Relaxed structures: InGa3PNAs2

In InGa3PNAs2, every As atom was replaced by Sb or Bi. Each began in the structure of InGa3PNAs2, and the atoms and the lattice relaxed within its symmetry.

InGa3PNAs2 (Pmm2), relaxed in r2SCAN (VASP):
{"group": "Pmm2", "cell": {"a": 3.844, "b": 3.846, "c": 10.84}, "sites": [["As", "1b", 0, 0.5, 0.3329], ["As", "1c", 0.5, 0, 0.6469], ["Ga", "1a", 0, 0, 0.1999], ["Ga", "1a", 0, 0, 0.7809], ["Ga", "1d", 0.5, 0.5, 0.0304], ["In", "1d", 0.5, 0.5, 0.4893], ["N", "1c", 0.5, 0, 0.114], ["P", "1b", 0, 0.5, 0.9057]]}

InGa3PNAs2 (Pmm2), relaxed in PBEsol (VASP):
{"group": "Pmm2", "cell": {"a": 3.834, "b": 3.835, "c": 10.82}, "sites": [["As", "1b", 0, 0.5, 0.353], ["As", "1c", 0.5, 0, 0.6674], ["Ga", "1a", 0, 0, 0.2184], ["Ga", "1a", 0, 0, 0.8014], ["Ga", "1d", 0.5, 0.5, 0.9688], ["In", "1d", 0.5, 0.5, 0.5111], ["N", "1b", 0, 0.5, 0.8862], ["P", "1c", 0.5, 0, 0.0937]]}

InGa3PNSb2 (Pmm2), relaxed in PBEsol (VASP):
{"group": "Pmm2", "cell": {"a": 3.878, "b": 4.04, "c": 11.453}, "sites": [["Ga", "1a", 0, 0, 0.1985], ["Ga", "1a", 0, 0, 0.8263], ["Ga", "1d", 0.5, 0.5, 0.9698], ["In", "1d", 0.5, 0.5, 0.5132], ["N", "1b", 0, 0.5, 0.8972], ["P", "1c", 0.5, 0, 0.0816], ["Sb", "1b", 0, 0.5, 0.3407], ["Sb", "1c", 0.5, 0, 0.6727]]}

InGa3PNBi2 (Pmm2), unstable to distortion according to a learned potential, relaxed in PBEsol (VASP):
{"group": "Pmm2", "cell": {"a": 3.459, "b": 3.466, "c": 15.463}, "sites": [["Bi", "1b", 0, 0.5, 0.2976], ["Bi", "1c", 0.5, 0, 0.6898], ["Ga", "1a", 0, 0, 0.1552], ["Ga", "1a", 0, 0, 0.8299], ["Ga", "1d", 0.5, 0.5, 0.0215], ["In", "1d", 0.5, 0.5, 0.4931], ["N", "1c", 0.5, 0, 0.0887], ["P", "1b", 0, 0.5, 0.9242]]}

InGa3PNSb2 (Pmm2), held on the lattice of InGa3PNAs2, relaxed in r2SCAN (VASP):
{"group": "Pmm2", "cell": {"a": 3.843, "b": 3.846, "c": 10.839}, "sites": [["Ga", "1a", 0, 0, 0.1749], ["Ga", "1a", 0, 0, 0.8034], ["Ga", "1d", 0.5, 0.5, 0.0329], ["In", "1d", 0.5, 0.5, 0.4895], ["N", "1c", 0.5, 0, 0.1013], ["P", "1b", 0, 0.5, 0.9174], ["Sb", "1b", 0, 0.5, 0.3231], ["Sb", "1c", 0.5, 0, 0.6575]]}

InGa3PNSb2 (Pmm2), held on the lattice of InGa3PNAs2, relaxed in PBEsol (VASP):
{"group": "Pmm2", "cell": {"a": 3.834, "b": 3.835, "c": 10.82}, "sites": [["Ga", "1a", 0, 0, 0.194], ["Ga", "1a", 0, 0, 0.8302], ["Ga", "1d", 0.5, 0.5, 0.965], ["In", "1d", 0.5, 0.5, 0.5113], ["N", "1b", 0, 0.5, 0.8987], ["P", "1c", 0.5, 0, 0.0807], ["Sb", "1b", 0, 0.5, 0.3416], ["Sb", "1c", 0.5, 0, 0.6786]]}
